Relaxed structures: LaNiGa2

Hydrostatic pressure was applied to LaNiGa2. The atoms and the lattice relaxed at each pressure.

LaNiGa2 (Cmmm), relaxed in PBEsol (VASP):
{"group": "Cmmm", "cell": {"a": 4.204, "b": 17.437, "c": 4.183}, "sites": [["Ga", "2b", 0, 0.5, 0], ["Ga", "2d", 0, 0, 0.5], ["Ga", "4j", 0, 0.2909, 0.5], ["La", "4i", 0, 0.1409, 0], ["Ni", "4j", 0, 0.4282, 0.5]]}

LaNiGa2 (Cmmm), relaxed in LDA (CP2K):
{"group": "Cmmm", "cell": {"a": 4.174, "b": 17.207, "c": 4.172}, "sites": [["Ga", "2b", 0, 0.5, 0], ["Ga", "2d", 0, 0, 0.5], ["Ga", "4j", 0, 0.2913, 0.5], ["La", "4i", 0, 0.1414, 0], ["Ni", "4j", 0, 0.4289, 0.5]]}

LaNiGa2 (Cmmm), at 3 GPa, relaxed in PBEsol (VASP):
{"group": "Cmmm", "cell": {"a": 4.16, "b": 17.298, "c": 4.133}, "sites": [["Ga", "2b", 0, 0.5, 0], ["Ga", "2d", 0, 0, 0.5], ["Ga", "4j", 0, 0.2906, 0.5], ["La", "4i", 0, 0.1411, 0], ["Ni", "4j", 0, 0.4277, 0.5]]}

LaNiGa2 (Cmmm), at 3 GPa, relaxed in LDA (CP2K):
{"group": "Cmmm", "cell": {"a": 4.135, "b": 17.08, "c": 4.126}, "sites": [["Ga", "2b", 0, 0.5, 0], ["Ga", "2d", 0, 0, 0.5], ["Ga", "4j", 0, 0.2909, 0.5], ["La", "4i", 0, 0.1415, 0], ["Ni", "4j", 0, 0.4284, 0.5]]}

LaNiGa2 (Cmmm), at 6 GPa, relaxed in PBEsol (VASP):
{"group": "Cmmm", "cell": {"a": 4.123, "b": 17.177, "c": 4.089}, "sites": [["Ga", "2b", 0, 0.5, 0], ["Ga", "2d", 0, 0, 0.5], ["Ga", "4j", 0, 0.2902, 0.5], ["La", "4i", 0, 0.1412, 0], ["Ni", "4j", 0, 0.4272, 0.5]]}

LaNiGa2 (Cmmm), at 6 GPa, relaxed in LDA (CP2K):
{"group": "Cmmm", "cell": {"a": 4.099, "b": 16.969, "c": 4.085}, "sites": [["Ga", "2b", 0, 0.5, 0], ["Ga", "2d", 0, 0, 0.5], ["Ga", "4j", 0, 0.2905, 0.5], ["La", "4i", 0, 0.1417, 0], ["Ni", "4j", 0, 0.4279, 0.5]]}

LaNiGa2 (Cmmm), at 12 GPa, relaxed in PBEsol (VASP):
{"group": "Cmmm", "cell": {"a": 4.058, "b": 16.972, "c": 4.014}, "sites": [["Ga", "2b", 0, 0.5, 0], ["Ga", "2d", 0, 0, 0.5], ["Ga", "4j", 0, 0.2897, 0.5], ["La", "4i", 0, 0.1415, 0], ["Ni", "4j", 0, 0.4264, 0.5]]}

LaNiGa2 (Cmmm), at 12 GPa, relaxed in LDA (CP2K):
{"group": "Cmmm", "cell": {"a": 4.037, "b": 16.781, "c": 4.015}, "sites": [["Ga", "2b", 0, 0.5, 0], ["Ga", "2d", 0, 0, 0.5], ["Ga", "4j", 0, 0.29, 0.5], ["La", "4i", 0, 0.1419, 0], ["Ni", "4j", 0, 0.4272, 0.5]]}
